Relaxed structures: Pt2PdGe4

Films of Pt2PdGe4 with (11-20) faces were cut to different thicknesses. Each has the bulk's composition, and bare surfaces. Indices refer to the conventional cell of the ordered crystal (R-3m). The in-plane lattice was held at the bulk's, and all atoms relaxed.

Pt2PdGe4 (R-3m), relaxed in PBEsol:
{"group": "R-3m", "cell": {"a": 3.975, "c": 26.685}, "sites": [["Ge", "6c", 0, 0, 0.198], ["Ge", "6c", 0, 0, 0.3818], ["Pd", "3a", 0, 0, 0], ["Pt", "6c", 0, 0, 0.1003]]}

The (11-20) surface of Pt2PdGe4 (R-3m), 4.0 Å film, relaxed in r2SCAN:
14
Lattice="9.2337 0.0047 0 -1.7254 6.6875 0 0 0 14.9874" pbc="T T F"
Ge 3.469 2.034 6.211
Ge 4.039 4.659 6.211
Ge 7.442 1.446 6.395
Ge 0.067 5.246 6.395
Pt 5.679 2.961 7.139
Pt 1.829 3.731 7.139
Pd 0 0 7.276
Pd -0.863 3.344 7.711
Pt 2.692 0.388 7.848
Pt 4.817 6.305 7.848
Ge 0.929 1.903 8.592
Ge 6.579 4.79 8.592
Ge 4.902 1.315 8.776
Ge 2.607 5.377 8.776

The (11-20) surface of Pt2PdGe4 (R-3m), 4.0 Å film, relaxed in PBEsol:
14
Lattice="9.1862 0 0 -1.7199 6.6663 0 0 0 14.9874" pbc="T T F"
Ge 3.456 2.015 6.226
Ge 4.01 4.651 6.226
Ge 7.413 1.442 6.394
Ge 0.053 5.224 6.394
Pt 5.657 2.965 7.128
Pt 1.81 3.702 7.128
Pd 0 0 7.273
Pd -0.86 3.333 7.714
Pt 2.67 0.368 7.86
Pt 4.797 6.298 7.86
Ge 0.913 1.891 8.593
Ge 6.553 4.775 8.593
Ge 4.87 1.318 8.762
Ge 2.596 5.349 8.762

The (11-20) surface of Pt2PdGe4 (R-3m), 6.0 Å film, relaxed in r2SCAN:
21
Lattice="9.2337 0.0047 0 -1.7254 6.6875 0 0 0 16.9748" pbc="T T F"
Ge 3.311 1.987 6.269
Ge 4.197 4.705 6.269
Pt 5.694 2.733 6.61
Pt 1.814 3.959 6.61
Ge 7.536 1.012 6.745
Ge -0.028 5.681 6.745
Pd -0.863 3.344 7.019
Pd 0 0 8.487
Pt 2.664 0.584 8.487
Ge 4.999 1.379 8.487
Ge 0.99 2.478 8.487
Ge 6.518 4.215 8.487
Ge 2.51 5.313 8.487
Pt 4.844 6.108 8.487
Pd -0.863 3.344 9.956
Ge 7.536 1.012 10.23
Ge -0.028 5.681 10.23
Pt 5.694 2.733 10.364
Pt 1.814 3.959 10.364
Ge 3.311 1.987 10.706
Ge 4.197 4.705 10.706

The (11-20) surface of Pt2PdGe4 (R-3m), 6.0 Å film, relaxed in PBEsol:
21
Lattice="9.1862 0 0 -1.7199 6.6663 0 0 0 16.9748" pbc="T T F"
Ge 3.284 1.973 6.291
Ge 4.182 4.694 6.291
Pt 5.671 2.724 6.602
Pt 1.795 3.942 6.602
Ge 7.51 1.003 6.753
Ge -0.044 5.663 6.753
Pd -0.86 3.333 7.021
Pd 0 0 8.487
Pt 2.648 0.594 8.487
Ge 4.99 1.375 8.487
Ge 0.974 2.469 8.487
Ge 6.493 4.197 8.487
Ge 2.477 5.291 8.487
Pt 4.819 6.072 8.487
Pd -0.86 3.333 9.954
Ge 7.51 1.003 10.222
Ge -0.044 5.663 10.222
Pt 5.671 2.724 10.373
Pt 1.795 3.942 10.373
Ge 3.284 1.973 10.684
Ge 4.182 4.694 10.684

The (11-20) surface of Pt2PdGe4 (R-3m), 7.9 Å film, relaxed in r2SCAN:
28
Lattice="9.2337 0.0047 0 -1.7254 6.6875 0 0 0 18.9622" pbc="T T F"
Ge 3.334 2.004 6.258
Ge 4.174 4.689 6.258
Pt 5.714 2.765 6.631
Pt 1.794 3.927 6.631
Ge 7.521 0.998 6.71
Ge -0.012 5.694 6.71
Pd -0.863 3.344 6.938
Pd 0 0 8.432
Pt 2.64 0.608 8.448
Pt 4.868 6.085 8.448
Ge 5.061 1.375 8.477
Ge 0.845 2.498 8.514
Ge 6.663 4.194 8.514
Ge 2.447 5.317 8.477
Ge 7.526 0.851 10.448
Ge -0.018 5.841 10.448
Ge 3.31 1.973 10.485
Pt 5.731 2.741 10.514
Pd -0.863 3.344 10.53
Pt 1.777 3.951 10.514
Ge 4.199 4.719 10.485
Pd 0 0 12.025
Pt 2.657 0.583 12.331
Ge 0.85 2.35 12.252
Ge 6.658 4.342 12.252
Pt 4.852 6.109 12.331
Ge 5.037 1.345 12.705
Ge 2.472 5.347 12.705

The (11-20) surface of Pt2PdGe4 (R-3m), 7.9 Å film, relaxed in PBEsol:
28
Lattice="9.1862 0 0 -1.7199 6.6663 0 0 0 18.9622" pbc="T T F"
Ge 3.308 1.993 6.282
Ge 4.158 4.673 6.282
Pt 5.693 2.753 6.625
Pt 1.773 3.913 6.625
Ge 7.499 0.989 6.721
Ge -0.032 5.678 6.721
Pd -0.86 3.333 6.924
Pt 2.618 0.621 8.444
Pt 4.848 6.045 8.444
Pd 0 0 8.453
Ge 5.051 1.367 8.482
Ge 0.816 2.493 8.525
Ge 6.65 4.173 8.525
Ge 2.415 5.299 8.482
Ge 7.51 0.84 10.437
Ge -0.044 5.826 10.437
Ge 3.275 1.966 10.481
Pt 5.708 2.712 10.519
Pd -0.86 3.333 10.509
Pt 1.759 3.954 10.519
Ge 4.191 4.7 10.481
Pd 0 0 12.038
Ge 0.827 2.345 12.241
Ge 6.639 4.322 12.241
Pt 2.633 0.58 12.337
Pt 4.833 6.086 12.337
Ge 5.018 1.34 12.68
Ge 2.448 5.327 12.68

The (11-20) surface of Pt2PdGe4 (R-3m), 9.9 Å film, relaxed in r2SCAN:
35
Lattice="9.2337 0.0047 0 -1.7254 6.6875 0 0 0 20.9497" pbc="T T F"
Ge 3.319 1.995 6.29
Ge 4.189 4.697 6.29
Pt 5.719 2.756 6.607
Pt 1.79 3.936 6.607
Ge 7.565 1.001 6.716
Ge -0.057 5.691 6.716
Pd -0.863 3.344 6.907
Pt 2.63 0.598 8.435
Pt 4.878 6.094 8.435
Pd 0 0 8.514
Ge 5.06 1.372 8.467
Ge 0.833 2.505 8.501
Ge 6.676 4.187 8.501
Ge 2.448 5.32 8.467
Ge 7.653 0.836 10.475
Ge 3.249 1.954 10.475
Pt 5.725 2.751 10.475
Pd -0.863 3.344 10.475
Pt 1.784 3.941 10.475
Ge 4.259 4.738 10.475
Ge -0.145 5.856 10.475
Pd 0 0 12.436
Ge 0.833 2.505 12.449
Ge 6.676 4.187 12.449
Pt 2.63 0.598 12.514
Ge 5.06 1.372 12.483
Ge 2.448 5.32 12.483
Pt 4.878 6.094 12.514
Pd -0.863 3.344 14.043
Ge 7.565 1.001 14.234
Ge -0.057 5.691 14.234
Pt 5.719 2.756 14.343
Pt 1.79 3.936 14.343
Ge 3.319 1.995 14.659
Ge 4.189 4.697 14.659

The (11-20) surface of Pt2PdGe4 (R-3m), 9.9 Å film, relaxed in PBEsol:
35
Lattice="9.1862 0 0 -1.7199 6.6663 0 0 0 20.9497" pbc="T T F"
Ge 3.292 1.989 6.317
Ge 4.174 4.677 6.317
Pt 5.698 2.741 6.604
Pt 1.768 3.925 6.604
Ge 7.548 0.99 6.725
Ge -0.082 5.677 6.725
Pd -0.86 3.333 6.901
Pt 2.609 0.608 8.433
Pt 4.858 6.059 8.433
Pd 0 0 8.521
Ge 5.047 1.362 8.473
Ge 0.807 2.5 8.515
Ge 6.659 4.166 8.515
Ge 2.42 5.304 8.473
Ge 7.625 0.825 10.475
Ge 3.222 1.947 10.475
Pt 5.703 2.728 10.475
Pd -0.86 3.333 10.475
Pt 1.763 3.938 10.475
Ge 4.244 4.719 10.475
Ge -0.158 5.841 10.475
Pd 0 0 12.429
Ge 0.807 2.5 12.434
Ge 6.659 4.166 12.434
Pt 2.609 0.608 12.517
Ge 5.047 1.362 12.477
Ge 2.42 5.304 12.477
Pt 4.858 6.059 12.517
Pd -0.86 3.333 14.048
Ge 7.548 0.99 14.225
Ge -0.082 5.677 14.225
Pt 5.698 2.741 14.345
Pt 1.768 3.925 14.345
Ge 3.292 1.989 14.633
Ge 4.174 4.677 14.633
